Relaxed structures: SnSiGe2

Biaxial strain was applied to SnSiGe2 in the (10-10) plane. Positive strain is tensile. Indices refer to the conventional cell of the ordered crystal (R3m). On the cubic axes of the simpler crystal in which Si and Sn aren't told apart, (10-10) is of the type {211}. The atoms and the rest of the lattice relaxed, so that the only stress is the imposed one.

SnSiGe2 (R3m), -1% biaxial strain in the (10-10) plane, relaxed in PBEsol (GPAW):
{"group": "Cm", "cell": {"a": 7.185, "b": 4.08, "c": 7.112, "beta": 109.92}, "sites": [["Ge", "2a", 0.0067, 0, 0.0188], ["Ge", "2a", 0.4944, 0, 0.4806], ["Si", "2a", 0.3743, 0, 0.1244], ["Sn", "2a", 0.3745, 0.5, 0.6262]]}

SnSiGe2 (R3m), +1% biaxial strain in the (10-10) plane, relaxed in PBEsol (GPAW):
{"group": "Cm", "cell": {"a": 7.092, "b": 4.162, "c": 7.212, "beta": 108.92}, "sites": [["Ge", "2a", 0.0053, 0, 0.0175], ["Ge", "2a", 0.4922, 0, 0.4794], ["Si", "2a", 0.3759, 0, 0.1261], ["Sn", "2a", 0.3765, 0.5, 0.6269]]}

SnSiGe2 (R3m), +2% biaxial strain in the (10-10) plane, relaxed in PBEsol (GPAW):
{"group": "Cm", "cell": {"a": 7.046, "b": 4.203, "c": 7.262, "beta": 108.44}, "sites": [["Ge", "2a", 0.0047, 0, 0.0171], ["Ge", "2a", 0.491, 0, 0.4788], ["Si", "2a", 0.3768, 0, 0.1268], ["Sn", "2a", 0.3775, 0.5, 0.6273]]}

SnSiGe2 (R3m), +2% biaxial strain in the (10-10) plane, other dimensions held, relaxed in PBEsol (GPAW):
{"group": "Cm", "cell": {"a": 7.138, "b": 4.203, "c": 7.289, "beta": 109.05}, "sites": [["Ge", "2a", 0.005, 0, 0.0173], ["Ge", "2a", 0.4919, 0, 0.4795], ["Si", "2a", 0.3762, 0, 0.1267], ["Sn", "2a", 0.3769, 0.5, 0.6265]]}
